Computed properties of In2Al3As4Sb (R3m)

The starting structure is that of AlAs (F-43m), with 2/5 of the Al replaced by In and 1/5 of the As replaced by Sb in one ordered arrangement.

The geometry is from PBE (VASP, 450 eV cutoff) under symmetry constraints. Values from the machine-learned potential PET-OMat-S follow a separate relaxation.

Computing times, on virtual CPUs of a shared server
Method | k-points | One run
PBE (VASP) | 6×6×6 | 3.2 min on 1 CPU
PET-OMat-S | n/a | under 1 s on 1 CPU
One run is the wall time to compute the 10-atom cell from scratch, at fixed geometry with those k-points, plus any analysis of its bands, orbitals and charges, which differs between methods.

data_In2Al3As4Sb
_symmetry_space_group_name_H-M 'R3m'
_symmetry_Int_Tables_number 160
_cell_length_a 4.254
_cell_length_b 4.254
_cell_length_c 52.016
_cell_angle_alpha 90
_cell_angle_beta 90
_cell_angle_gamma 120
loop_
_atom_site_label
_atom_site_fract_x
_atom_site_fract_y
_atom_site_fract_z
Al1 0 0 0.003
Al2 0 0 0.3985
Al3 0 0 0.1969
As1 0 0 0.3506
As2 0 0 0.746
As3 0 0 0.1494
As4 0 0 0.9555
In1 0 0 0.7975
In2 0 0 0.6036
Sb1 0 0 0.5489

Property | PBE | PET-OMat-S
Band gap (eV) | 0.15 | n/a
Formation energy (eV/atom) | −0.302 | −0.296
Volume per atom (Å³) | 27.17 | 27.18
Bulk modulus (GPa) | 55 | 54
Shear modulus (GPa) | 31 | 30
Highest TO phonon at Γ (cm⁻¹) | 359 | 359

The PBE gap is so narrow that the bands may be crossed or inverted.

At 0 K, PBE finds no imaginary vibration at the zone centre.